Relaxed structures from a DFT study of interstitial Co in HfO2 (Pca21)

They can include metastable forms and reference structures, such as a clean host or a free molecule. Learned potentials proposed many of the starting structures, and made any amorphous part.

A periodic cell (CoHf32O64, charge +1, net moment 2 μB), relaxed in HSE06:
97
Lattice="10.4923 0 0 5.2462 -10.0601 0 5.2462 0 -10.1175" pbc="T T T"
Hf 10.637 -8.867 -10.112
Hf 16.114 -8.903 -10.099
Hf 8.047 -1.245 -10.104
Co 13.676 -8.55 -9.915
O 14.63 -9.917 -8.867
O 11.887 -5.187 -8.851
O 17.141 -5.209 -8.858
O 9.275 -4.829 -8.858
O 14.513 -4.822 -8.866
O 6.736 -0.131 -8.857
O 19.821 -9.877 -8.846
O 11.992 -0.174 -8.845
O 11.188 -7.874 -8.3
O 16.485 -7.879 -8.31
O 8.583 -7.194 -8.325
O 13.782 -7.203 -8.329
O 5.98 -2.832 -8.342
O 11.213 -2.839 -8.32
O 8.592 -2.192 -8.318
O 13.843 -2.17 -8.303
Hf 18.234 -8.872 -7.557
Hf 10.313 -6.195 -7.585
Hf 15.566 -6.203 -7.607
Hf 7.698 -3.864 -7.584
Hf 12.943 -3.834 -7.572
Hf 5.088 -1.179 -7.58
Hf 10.342 -1.185 -7.569
Hf 12.899 -8.864 -7.452
O 9.086 -9.88 -6.313
O 14.317 -9.89 -6.315
O 6.45 -5.229 -6.333
O 11.708 -5.219 -6.325
O 9.077 -4.841 -6.323
O 14.336 -4.84 -6.338
O 6.439 -0.177 -6.306
O 11.708 -0.186 -6.331
O 7.162 -7.895 -5.771
O 9.771 -7.205 -5.792
O 14.999 -7.223 -5.838
O 7.156 -2.861 -5.79
O 12.402 -2.864 -5.78
O 4.538 -2.179 -5.794
O 9.783 -2.178 -5.78
O 12.375 -7.874 -5.721
Hf 15.896 -8.886 -5.083
Hf 8.034 -6.202 -5.055
Hf 13.293 -6.18 -5.055
Hf 5.414 -3.861 -5.065
Hf 10.653 -3.866 -5.052
Hf 13.287 -1.189 -5.064
Hf 10.628 -8.88 -5.026
Hf 8.036 -1.19 -5.044
O 9.255 -9.876 -3.793
O 14.522 -9.868 -3.799
O 6.651 -5.213 -3.797
O 11.889 -5.233 -3.795
O 9.273 -4.848 -3.795
O 14.523 -4.844 -3.804
O 6.645 -0.189 -3.801
O 11.884 -0.206 -3.813
O 5.937 -7.883 -3.309
O 8.585 -7.213 -3.267
O 13.831 -7.197 -3.27
O 11.195 -2.863 -3.253
O 5.956 -2.843 -3.267
O 3.333 -2.179 -3.263
O 11.188 -7.908 -3.217
O 8.581 -2.158 -3.248
Hf 7.658 -8.894 -2.596
Hf 12.97 -8.893 -2.56
Hf 5.079 -6.207 -2.529
Hf 10.314 -6.218 -2.523
Hf 12.94 -3.865 -2.55
Hf 7.689 -3.834 -2.548
Hf 5.073 -1.171 -2.536
Hf 10.335 -1.163 -2.53
O 9.046 -9.877 -1.277
O 14.343 -9.854 -1.263
O 6.445 -5.161 -1.278
O 11.702 -5.232 -1.266
O 3.835 -4.825 -1.276
O 9.095 -4.812 -1.286
O 6.508 -0.222 -1.28
O 1.208 -0.146 -1.266
O 7.057 -7.726 -0.875
O 12.462 -7.869 -0.757
O 4.536 -7.179 -0.727
O 9.762 -7.222 -0.67
O 1.919 -2.874 -0.747
O 7.185 -2.865 -0.712
O 4.549 -2.161 -0.741
O 9.816 -2.158 -0.723
Hf 13.3 -6.172 -0.003
Hf 7.998 -6.041 -0.023
Hf 10.674 -3.855 -0.008
Hf 5.406 -3.83 0.001
Hf 8.081 -1.19 -0.002

A periodic cell (CoHf32O64, net moment 1 μB), relaxed in HSE06:
97
Lattice="10.4923 0 0 5.2462 -10.0601 0 5.2462 0 -10.1175" pbc="T T T"
Hf 13.28 -6.231 -10.105
O 14.497 -9.873 -8.873
O 19.774 -9.852 -8.893
O 11.929 -5.152 -8.868
O 17.149 -5.232 -8.862
O 9.27 -4.807 -8.883
O 14.53 -4.84 -8.86
O 6.642 -0.171 -8.879
O 11.854 -0.225 -8.876
O 11.299 -7.704 -8.521
O 16.402 -7.887 -8.347
O 8.573 -7.196 -8.295
O 13.822 -7.208 -8.299
O 5.964 -2.862 -8.315
O 11.195 -2.862 -8.301
O 8.559 -2.168 -8.309
O 13.837 -2.149 -8.321
Hf 12.875 -8.895 -7.556
Hf 18.025 -8.904 -7.585
Hf 15.552 -6.197 -7.593
Hf 10.363 -6.047 -7.615
Hf 7.684 -3.858 -7.592
Hf 12.977 -3.823 -7.593
Hf 5.107 -1.152 -7.567
Hf 10.29 -1.176 -7.605
Co 9.943 -8.514 -7.425
O 9.044 -9.912 -6.345
O 14.342 -9.865 -6.335
O 6.478 -5.249 -6.339
O 11.741 -5.211 -6.326
O 9.115 -4.828 -6.344
O 14.346 -4.839 -6.332
O 6.575 -0.378 -6.251
O 11.674 -0.206 -6.329
O 7.143 -7.906 -5.784
O 12.456 -7.917 -5.752
O 9.823 -7.208 -5.809
O 15.049 -7.193 -5.778
O 12.424 -2.868 -5.777
O 4.554 -2.196 -5.778
O 9.807 -2.182 -5.784
O 7.206 -2.939 -5.744
Hf 10.747 -8.95 -5.051
Hf 15.881 -8.901 -5.053
Hf 8.062 -6.219 -5.087
Hf 13.31 -6.206 -5.057
Hf 5.44 -3.877 -5.061
Hf 8.079 -1.215 -5.051
Hf 13.295 -1.197 -5.051
Hf 10.682 -3.859 -5.049
O 9.3 -9.899 -3.813
O 14.532 -9.9 -3.796
O 6.672 -5.255 -3.803
O 11.915 -5.231 -3.8
O 9.289 -4.862 -3.811
O 14.537 -4.856 -3.801
O 6.685 -0.211 -3.767
O 11.908 -0.207 -3.817
O 8.595 -7.222 -3.297
O 13.838 -7.215 -3.264
O 11.213 -2.878 -3.254
O 5.95 -7.919 -3.249
O 11.223 -7.894 -3.246
O 5.957 -2.887 -3.243
O 3.337 -2.185 -3.249
O 8.597 -2.207 -3.232
Hf 7.72 -8.901 -2.576
Hf 12.954 -8.889 -2.52
Hf 5.09 -6.217 -2.538
Hf 10.328 -6.218 -2.537
Hf 7.707 -3.888 -2.534
Hf 12.959 -3.875 -2.526
Hf 5.092 -1.19 -2.534
Hf 10.33 -1.199 -2.536
O 9.09 -9.879 -1.29
O 14.348 -9.886 -1.286
O 6.463 -5.23 -1.265
O 11.713 -5.234 -1.273
O 3.849 -4.853 -1.275
O 9.082 -4.862 -1.267
O 1.239 -0.215 -1.296
O 6.468 -0.197 -1.269
O 7.181 -7.896 -0.799
O 4.525 -7.22 -0.755
O 12.406 -7.906 -0.714
O 9.778 -7.211 -0.739
O 1.929 -2.875 -0.723
O 7.176 -2.858 -0.732
O 4.546 -2.162 -0.721
O 9.8 -2.178 -0.723
Hf 5.45 -8.898 -0.088
Hf 10.632 -8.91 -0.028
Hf 13.29 -6.22 -0.007
Hf 10.674 -3.867 -0.003
Hf 5.435 -3.839 -0.02
Hf 2.794 -1.173 -0.008
Hf 8.054 -1.177 -0.008

A periodic cell (CoHf32O64, charge -1), relaxed in HSE06:
97
Lattice="10.4923 0 0 5.2462 -10.0601 0 5.2462 0 -10.1175" pbc="T T T"
Hf 13.258 -6.256 -10.077
Hf 18.552 -6.231 -10.109
Hf 10.663 -3.871 -10.085
Hf 15.91 -3.88 -10.116
O 19.757 -9.928 -8.963
O 14.504 -9.895 -8.901
O 17.158 -5.258 -8.853
O 6.661 -0.222 -8.93
O 11.858 -0.226 -8.883
O 11.942 -5.162 -8.835
O 9.285 -4.885 -8.843
O 14.54 -4.853 -8.845
O 11.324 -7.706 -8.629
O 16.41 -7.897 -8.33
O 8.602 -7.239 -8.263
O 13.824 -7.218 -8.275
O 5.979 -2.884 -8.324
O 11.196 -2.858 -8.285
O 8.585 -2.2 -8.334
O 13.839 -2.17 -8.321
Hf 12.801 -8.902 -7.553
Hf 18.059 -8.902 -7.604
Co 10.093 -8.64 -7.626
Hf 15.55 -6.206 -7.584
Hf 7.703 -3.881 -7.595
Hf 12.968 -3.833 -7.587
Hf 5.134 -1.163 -7.605
Hf 10.289 -1.167 -7.612
Hf 10.358 -6.193 -7.466
O 14.357 -9.854 -6.357
O 9.124 -9.81 -6.413
O 6.473 -5.239 -6.328
O 11.764 -5.214 -6.295
O 9.107 -4.807 -6.318
O 14.356 -4.819 -6.32
O 6.597 -0.391 -6.278
O 11.716 -0.21 -6.347
O 7.178 -7.905 -5.786
O 15.068 -7.17 -5.754
O 7.205 -2.932 -5.751
O 12.423 -2.86 -5.758
O 4.554 -2.157 -5.787
O 9.811 -2.167 -5.773
O 12.491 -7.899 -5.724
O 9.842 -7.007 -5.505
Hf 10.719 -8.854 -5.14
Hf 15.889 -8.898 -5.08
Hf 5.44 -3.852 -5.065
Hf 8.07 -1.195 -5.061
Hf 13.31 -1.171 -5.084
Hf 8.034 -6.187 -5.031
Hf 13.32 -6.181 -5.039
Hf 10.673 -3.865 -5.045
O 9.277 -9.864 -3.865
O 14.523 -9.882 -3.823
O 6.638 -5.221 -3.772
O 11.907 -5.219 -3.783
O 9.257 -4.799 -3.765
O 14.533 -4.832 -3.786
O 6.66 -0.179 -3.801
O 11.891 -0.21 -3.848
O 5.934 -7.915 -3.271
O 5.954 -2.859 -3.257
O 3.318 -2.162 -3.269
O 11.2 -7.888 -3.211
O 8.531 -7.172 -3.208
O 13.822 -7.195 -3.248
O 11.2 -2.878 -3.245
O 8.565 -2.179 -3.22
Hf 7.708 -8.905 -2.596
Hf 5.086 -1.16 -2.576
Hf 10.314 -1.193 -2.558
Hf 12.93 -8.881 -2.541
Hf 5.077 -6.218 -2.529
Hf 10.302 -6.215 -2.536
Hf 7.692 -3.872 -2.5
Hf 12.951 -3.864 -2.521
O 9.097 -9.881 -1.321
O 14.334 -9.903 -1.328
O 11.702 -5.241 -1.264
O 3.831 -4.863 -1.258
O 1.247 -0.236 -1.332
O 6.464 -0.208 -1.284
O 6.435 -5.242 -1.238
O 9.056 -4.872 -1.236
O 7.185 -7.916 -0.826
O 4.515 -7.248 -0.771
O 4.557 -2.188 -0.753
O 12.418 -7.926 -0.691
O 9.784 -7.209 -0.709
O 1.928 -2.889 -0.721
O 7.162 -2.884 -0.703
O 9.793 -2.198 -0.744
Hf 5.453 -8.929 -0.121
Hf 10.636 -8.912 -0.029
Hf 2.819 -1.19 -0.036
Hf 8.047 -1.19 -0.026

A periodic cell (CoHf32O64, charge -1, net moment 2 μB), relaxed in HSE06:
97
Lattice="10.4923 0 0 5.2462 -10.0601 0 5.2462 0 -10.1175" pbc="T T T"
Hf 16.066 -8.899 -10.106
Hf 18.566 -6.199 -10.099
Hf 10.623 -3.787 -10.103
Hf 15.941 -3.839 -10.1
Hf 8.007 -1.084 -10.07
Hf 10.858 -8.879 -10.011
Co 13.603 -8.484 -9.982
O 14.617 -9.928 -8.861
O 19.771 -9.854 -8.854
O 17.136 -5.247 -8.851
O 14.492 -4.808 -8.859
O 11.95 -0.195 -8.854
O 11.865 -5.212 -8.836
O 9.264 -4.82 -8.841
O 6.518 -0.451 -8.727
O 16.47 -7.901 -8.301
O 8.558 -7.166 -8.275
O 13.805 -7.179 -8.324
O 11.197 -2.868 -8.288
O 8.574 -2.191 -8.282
O 13.803 -2.176 -8.294
O 11.131 -7.915 -8.185
O 5.898 -2.96 -8.234
Hf 12.865 -8.947 -7.594
Hf 18.238 -8.893 -7.588
Hf 10.303 -6.182 -7.56
Hf 15.553 -6.21 -7.608
Hf 7.678 -3.86 -7.574
Hf 12.938 -3.859 -7.562
Hf 5.028 -1.212 -7.552
Hf 10.331 -1.198 -7.566
O 9.087 -9.888 -6.312
O 14.327 -9.899 -6.346
O 6.454 -5.25 -6.306
O 11.707 -5.219 -6.303
O 9.08 -4.839 -6.309
O 14.331 -4.849 -6.314
O 6.441 -0.203 -6.269
O 11.726 -0.207 -6.347
O 7.185 -7.914 -5.782
O 9.786 -7.192 -5.769
O 15.026 -7.213 -5.821
O 12.408 -2.868 -5.768
O 9.794 -2.176 -5.755
O 12.41 -7.881 -5.732
O 7.169 -2.88 -5.75
O 4.529 -2.205 -5.728
Hf 15.898 -8.9 -5.126
Hf 8.038 -6.212 -5.055
Hf 8.032 -1.172 -5.061
Hf 13.293 -1.191 -5.051
Hf 10.678 -8.867 -5.038
Hf 13.311 -6.216 -5.028
Hf 5.42 -3.891 -5.031
Hf 10.666 -3.863 -5.029
O 9.275 -9.881 -3.812
O 14.528 -9.866 -3.826
O 6.69 -5.218 -3.762
O 11.92 -5.22 -3.776
O 14.565 -4.87 -3.758
O 9.289 -4.844 -3.785
O 6.662 -0.186 -3.779
O 11.881 -0.209 -3.829
O 5.938 -7.888 -3.384
O 8.627 -7.223 -3.302
O 11.215 -7.892 -3.22
O 13.853 -7.201 -3.221
O 11.198 -2.866 -3.232
O 5.952 -2.838 -3.245
O 3.325 -2.169 -3.236
O 8.579 -2.151 -3.247
Hf 7.666 -8.877 -2.629
Hf 12.991 -8.904 -2.539
Hf 5.137 -6.268 -2.45
Hf 10.329 -6.208 -2.519
Hf 12.952 -3.852 -2.495
Hf 7.691 -3.813 -2.524
Hf 5.07 -1.159 -2.524
Hf 10.329 -1.152 -2.527
O 14.349 -9.892 -1.303
O 9.107 -9.795 -1.304
O 11.713 -5.224 -1.253
O 6.427 -5.083 -1.252
O 9.096 -4.799 -1.281
O 1.244 -0.171 -1.302
O 6.507 -0.208 -1.273
O 3.837 -4.834 -1.243
O 7.033 -7.573 -1.097
O 12.46 -7.883 -0.734
O 4.566 -7.195 -0.652
O 9.788 -7.182 -0.682
O 1.912 -2.845 -0.701
O 7.171 -2.827 -0.694
O 9.811 -2.165 -0.711
O 4.524 -2.12 -0.726
Hf 7.998 -6.031 -0.012
Hf 8.092 -1.148 -0.007

A periodic cell (CoHf32O64, charge +2, net moment 3 μB), relaxed in HSE06:
97
Lattice="10.4923 0 0 5.2462 -10.0601 0 5.2462 0 -10.1175" pbc="T T T"
O 17.16 -5.255 -8.858
O 11.912 -5.186 -8.881
O 9.258 -4.809 -8.89
O 14.525 -4.828 -8.875
O 11.859 -0.24 -8.877
O 6.677 -0.148 -8.865
O 14.528 -9.867 -8.849
O 19.835 -9.839 -8.828
O 16.381 -7.873 -8.362
O 11.274 -7.76 -8.412
O 13.818 -7.184 -8.324
O 5.958 -2.898 -8.35
O 11.183 -2.886 -8.315
O 8.548 -2.172 -8.318
O 13.819 -2.162 -8.333
O 8.634 -7.256 -8.241
Hf 13.004 -8.88 -7.577
Hf 17.933 -8.908 -7.585
Hf 15.553 -6.17 -7.598
Hf 10.365 -5.994 -7.638
Hf 7.688 -3.866 -7.604
Hf 12.959 -3.84 -7.597
Hf 5.08 -1.294 -7.574
Hf 10.281 -1.218 -7.593
Co 9.982 -8.612 -7.369
O 8.938 -9.917 -6.364
O 6.304 -0.059 -6.361
O 14.261 -9.91 -6.305
O 6.471 -5.212 -6.334
O 11.723 -5.195 -6.329
O 9.101 -4.855 -6.345
O 14.337 -4.836 -6.336
O 11.593 -0.17 -6.325
O 9.843 -7.285 -5.881
O 7.115 -7.882 -5.793
O 12.437 -7.883 -5.753
O 15.032 -7.21 -5.814
O 7.127 -2.817 -5.84
O 12.401 -2.843 -5.808
O 4.532 -2.197 -5.797
O 9.771 -2.198 -5.781
Hf 8.043 -6.222 -5.088
Hf 13.314 -6.209 -5.056
Hf 5.424 -3.876 -5.059
Hf 15.865 -8.878 -5.017
Hf 10.682 -3.847 -5.041
Hf 8.051 -1.213 -5.033
Hf 13.273 -1.198 -5.046
Hf 10.739 -8.856 -4.849
O 9.309 -9.915 -3.791
O 14.547 -9.902 -3.766
O 6.684 -5.247 -3.819
O 11.916 -5.235 -3.8
O 9.284 -4.862 -3.823
O 14.55 -4.857 -3.798
O 6.705 -0.186 -3.783
O 11.921 -0.195 -3.811
O 8.657 -7.261 -3.353
O 13.865 -7.228 -3.268
O 5.984 -2.874 -3.275
O 11.228 -2.881 -3.258
O 3.353 -2.2 -3.267
O 8.606 -2.203 -3.271
O 5.981 -7.905 -3.24
O 11.271 -7.881 -3.156
Hf 7.734 -8.901 -2.561
Hf 13.016 -8.896 -2.482
Hf 5.099 -6.214 -2.53
Hf 10.332 -6.179 -2.526
Hf 7.717 -3.881 -2.549
Hf 12.977 -3.88 -2.527
Hf 5.095 -1.215 -2.518
Hf 10.35 -1.213 -2.533
O 9.102 -9.881 -1.276
O 11.744 -5.255 -1.269
O 6.49 -5.225 -1.282
O 3.863 -4.865 -1.272
O 9.11 -4.851 -1.289
O 1.256 -0.223 -1.298
O 6.491 -0.209 -1.28
O 14.38 -9.893 -1.244
O 7.189 -7.895 -0.773
O 9.784 -7.21 -0.756
O 12.442 -7.934 -0.672
O 4.547 -7.223 -0.739
O 1.933 -2.876 -0.732
O 7.173 -2.855 -0.749
O 4.545 -2.172 -0.731
O 9.798 -2.189 -0.729
Hf 5.477 -8.914 -0.104
Hf 10.642 -8.913 -0.051
Hf 8.059 -6.215 -0.013
Hf 13.303 -6.234 -0.003
Hf 10.686 -3.883 -0.034
Hf 5.438 -3.844 -0.041
Hf 2.792 -1.177 -0.002
Hf 8.049 -1.196 -0.012

A periodic cell (CoHf32O64, charge +5), relaxed in DD-RSH-CAM:
97
Lattice="10.4923 0 0 5.2462 -10.0601 0 5.2462 0 -10.1175" pbc="T T T"
Hf 16.329 -8.88 -10.058
Hf 18.568 -6.15 -10.095
Hf 10.655 -3.804 -10.116
Hf 8.003 -1.348 -10.115
Hf 13.372 -1.248 -10.085
Co 13.703 -8.633 -9.872
O 12.43 -9.72 -9.083
O 20.072 -9.975 -8.787
O 14.823 -9.699 -8.836
O 11.858 -5.179 -8.822
O 17.171 -5.128 -8.834
O 14.522 -4.914 -8.847
O 9.258 -4.759 -8.836
O 12.175 -0.08 -8.819
O 13.57 -7.365 -8.556
O 6.067 -2.674 -8.465
O 8.703 -7.237 -8.375
O 11.237 -2.796 -8.352
O 16.625 -7.754 -8.338
O 13.87 -2.249 -8.307
O 8.602 -2.089 -8.328
O 11.173 -7.812 -8.248
Hf 15.639 -6.17 -7.578
Hf 7.699 -3.786 -7.582
Hf 10.232 -6.055 -7.524
Hf 12.918 -3.845 -7.526
Hf 10.364 -1.187 -7.537
Hf 18.274 -8.805 -7.44
Hf 5.023 -1.301 -7.419
Hf 13.036 -8.797 -7.179
O 6.413 -0.101 -6.421
O 14.316 -9.996 -6.256
O 6.421 -5.216 -6.322
O 11.674 -5.2 -6.288
O 14.328 -4.889 -6.318
O 9.019 -4.843 -6.303
O 11.663 -0.14 -6.314
O 9.029 -9.934 -6.222
O 14.771 -7.417 -6.103
O 9.672 -7.264 -5.85
O 7.04 -2.808 -5.861
O 17.542 -7.839 -5.75
O 12.352 -2.848 -5.799
O 9.734 -2.244 -5.844
O 4.45 -2.238 -5.717
O 12.265 -7.839 -5.622
Hf 10.562 -8.891 -4.987
Hf 15.852 -8.899 -5.045
Hf 8.016 -6.205 -5.01
Hf 13.259 -6.164 -5.021
Hf 5.391 -3.897 -5.023
Hf 10.626 -3.847 -5.016
Hf 8.015 -1.258 -5.014
Hf 13.219 -1.226 -4.982
O 14.497 -9.906 -3.774
O 11.863 -5.258 -3.768
O 6.634 -5.207 -3.784
O 9.271 -4.882 -3.788
O 14.49 -4.861 -3.792
O 6.616 -0.209 -3.845
O 11.844 -0.19 -3.814
O 9.233 -9.902 -3.69
O 5.957 -7.876 -3.268
O 8.598 -7.234 -3.255
O 13.885 -7.245 -3.349
O 11.224 -2.852 -3.288
O 5.979 -2.85 -3.269
O 8.6 -2.226 -3.303
O 11.173 -7.936 -3.187
O 3.335 -2.19 -3.206
Hf 7.65 -8.911 -2.628
Hf 12.971 -8.912 -2.593
Hf 10.347 -6.216 -2.556
Hf 5.058 -6.206 -2.515
Hf 7.708 -3.86 -2.534
Hf 12.931 -3.885 -2.538
Hf 5.116 -1.222 -2.536
Hf 10.32 -1.193 -2.525
O 6.457 -5.186 -1.265
O 9.121 -4.881 -1.287
O 3.841 -4.834 -1.26
O 1.164 -0.18 -1.278
O 6.512 -0.225 -1.282
O 14.321 -9.876 -1.231
O 11.679 -5.268 -1.238
O 8.919 -9.769 -1.103
O 12.517 -7.809 -0.828
O 12.381 -2.918 -0.781
O 9.78 -2.225 -0.781
O 7.195 -7.816 -0.742
O 4.592 -7.185 -0.739
O 7.175 -2.878 -0.725
O 4.522 -2.118 -0.73
O 9.666 -7.395 -0.504
Hf 5.347 -8.919 -0.053
Hf 7.963 -5.963 -0.023
Hf 10.671 -3.873 -0.006

A periodic cell (CoHf32O64, charge +4, net moment 1 μB), relaxed in DD-RSH-CAM:
97
Lattice="10.4923 0 0 5.2462 -10.0601 0 5.2462 0 -10.1175" pbc="T T T"
Hf 13.309 -6.225 -10.111
O 11.916 -5.193 -8.864
O 9.264 -4.892 -8.877
O 14.531 -4.847 -8.861
O 6.725 -0.195 -8.893
O 11.862 -0.225 -8.877
O 14.54 -9.887 -8.847
O 19.95 -9.851 -8.781
O 17.18 -5.267 -8.837
O 11.186 -7.824 -8.364
O 16.343 -7.815 -8.438
O 5.986 -2.916 -8.37
O 8.593 -2.237 -8.39
O 13.782 -7.192 -8.335
O 11.193 -2.88 -8.322
O 13.845 -2.159 -8.334
O 8.672 -7.403 -8.164
Hf 12.987 -8.928 -7.667
Hf 15.54 -6.163 -7.584
Hf 10.406 -6.019 -7.621
Hf 7.702 -3.881 -7.609
Hf 12.954 -3.823 -7.599
Hf 5.103 -1.33 -7.592
Hf 10.239 -1.245 -7.57
Hf 17.791 -8.874 -7.533
Co 9.894 -8.667 -7.384
O 11.197 -9.747 -6.565
O 8.766 -9.803 -6.373
O 14.003 -9.995 -6.295
O 6.454 -5.158 -6.317
O 11.762 -5.203 -6.303
O 9.102 -4.909 -6.332
O 14.365 -4.767 -6.317
O 11.394 -0.06 -6.309
O 10.006 -7.362 -6.014
O 14.92 -7.24 -5.86
O 7.082 -2.718 -5.93
O 17.512 -7.779 -5.797
O 12.381 -2.805 -5.841
O 9.754 -2.252 -5.788
O 4.534 -2.12 -5.798
O 12.43 -7.808 -5.738
Hf 8.02 -6.191 -5.065
Hf 5.446 -3.806 -5.064
Hf 13.392 -6.055 -5.007
Hf 10.705 -3.858 -5.019
Hf 13.263 -1.196 -5.03
Hf 15.831 -8.799 -4.915
Hf 8.098 -1.309 -4.914
Hf 10.593 -8.808 -4.708
O 6.714 -0.117 -3.9
O 9.306 -9.991 -3.761
O 6.721 -5.228 -3.804
O 11.959 -5.205 -3.768
O 9.309 -4.895 -3.801
O 14.607 -4.848 -3.779
O 11.957 -0.147 -3.807
O 14.589 -9.95 -3.728
O 8.824 -7.405 -3.537
O 13.958 -7.282 -3.357
O 11.273 -2.858 -3.286
O 6.09 -2.818 -3.337
O 3.396 -2.245 -3.313
O 6.07 -7.851 -3.221
O 8.679 -2.252 -3.208
O 11.349 -7.845 -3.135
Hf 7.767 -8.906 -2.534
Hf 13.046 -8.902 -2.49
Hf 5.115 -6.21 -2.485
Hf 10.365 -6.181 -2.5
Hf 7.74 -3.902 -2.495
Hf 12.996 -3.856 -2.487
Hf 5.116 -1.256 -2.51
Hf 10.401 -1.231 -2.481
O 9.127 -9.914 -1.27
O 6.489 -5.212 -1.262
O 3.851 -4.901 -1.261
O 9.126 -4.878 -1.273
O 1.284 -0.204 -1.3
O 6.517 -0.22 -1.326
O 14.388 -9.907 -1.216
O 11.751 -5.263 -1.246
O 7.181 -7.892 -0.757
O 9.745 -7.252 -0.819
O 4.528 -7.249 -0.75
O 1.905 -2.864 -0.764
O 4.537 -2.231 -0.792
O 12.445 -7.944 -0.691
O 7.163 -2.854 -0.737
O 9.8 -2.2 -0.705
Hf 5.469 -8.927 -0.101
Hf 10.653 -8.925 -0.078
Hf 13.284 -6.251 -0.002
Hf 5.424 -3.861 -0.008
Hf 10.688 -3.89 -0.013
Hf 2.813 -1.204 -0.018
Hf 8.043 -1.203 0

A periodic cell (CoHf32O64, charge +3), relaxed in DD-RSH-CAM:
97
Lattice="10.4923 0 0 5.2462 -10.0601 0 5.2462 0 -10.1175" pbc="T T T"
Hf 13.312 -6.216 -10.103
O 11.913 -5.194 -8.858
O 9.267 -4.899 -8.875
O 14.535 -4.832 -8.869
O 6.741 -0.168 -8.869
O 11.867 -0.225 -8.878
O 14.548 -9.879 -8.848
O 19.967 -9.854 -8.808
O 17.186 -5.264 -8.842
O 11.146 -7.818 -8.351
O 16.323 -7.805 -8.438
O 5.991 -2.914 -8.374
O 8.594 -2.248 -8.397
O 13.76 -7.173 -8.313
O 11.189 -2.875 -8.32
O 13.841 -2.167 -8.349
O 8.636 -7.418 -8.195
Hf 15.531 -6.15 -7.588
Hf 10.391 -6.025 -7.607
Hf 7.701 -3.882 -7.604
Hf 12.95 -3.826 -7.589
Hf 5.09 -1.33 -7.606
Hf 10.223 -1.23 -7.57
Hf 12.947 -8.868 -7.546
Hf 17.759 -8.869 -7.53
Co 9.837 -8.677 -7.398
O 11.148 -9.755 -6.573
O 8.725 -9.872 -6.458
O 6.445 -5.164 -6.321
O 11.721 -5.176 -6.312
O 9.087 -4.904 -6.331
O 14.328 -4.816 -6.318
O 11.372 -0.055 -6.304
O 8.758 -0.006 -6.314
O 9.839 -7.364 -6.017
O 14.991 -7.236 -5.867
O 7.081 -2.736 -5.92
O 17.531 -7.802 -5.771
O 12.385 -2.793 -5.839
O 9.756 -2.27 -5.785
O 4.533 -2.148 -5.816
O 12.43 -7.848 -5.71
Hf 8.025 -6.202 -5.069
Hf 5.416 -3.841 -5.058
Hf 13.335 -6.202 -5.042
Hf 10.713 -3.859 -5.014
Hf 13.284 -1.184 -5.042
Hf 15.835 -8.796 -4.905
Hf 8.103 -1.334 -4.906
Hf 10.715 -8.72 -4.768
O 6.731 -0.132 -3.886
O 9.348 -9.942 -3.825
O 6.711 -5.23 -3.801
O 11.958 -5.224 -3.777
O 9.31 -4.881 -3.801
O 14.594 -4.867 -3.778
O 11.976 -0.153 -3.805
O 14.601 -9.963 -3.731
O 8.806 -7.347 -3.482
O 13.978 -7.296 -3.329
O 11.285 -2.864 -3.276
O 6.086 -2.82 -3.344
O 3.409 -2.228 -3.319
O 6.073 -7.858 -3.211
O 8.69 -2.256 -3.191
O 11.363 -7.833 -3.102
Hf 7.788 -8.896 -2.551
Hf 13.06 -8.914 -2.481
Hf 5.118 -6.203 -2.492
Hf 10.364 -6.163 -2.489
Hf 7.733 -3.904 -2.5
Hf 13.015 -3.867 -2.512
Hf 5.123 -1.223 -2.548
Hf 10.418 -1.232 -2.475
O 9.141 -9.898 -1.294
O 6.491 -5.203 -1.258
O 3.86 -4.894 -1.257
O 9.13 -4.864 -1.272
O 1.3 -0.201 -1.297
O 6.519 -0.219 -1.325
O 14.403 -9.908 -1.217
O 11.766 -5.254 -1.249
O 7.199 -7.882 -0.761
O 9.763 -7.234 -0.793
O 1.925 -2.854 -0.77
O 4.552 -2.208 -0.8
O 12.456 -7.953 -0.681
O 4.543 -7.243 -0.742
O 7.171 -2.854 -0.736
O 9.814 -2.191 -0.698
Hf 5.496 -8.922 -0.095
Hf 10.649 -8.925 -0.068
Hf 13.295 -6.259 -0.004
Hf 10.706 -3.883 -0.018
Hf 5.423 -3.842 -0.003
Hf 2.821 -1.176 -0.004
Hf 8.044 -1.202 -0.004
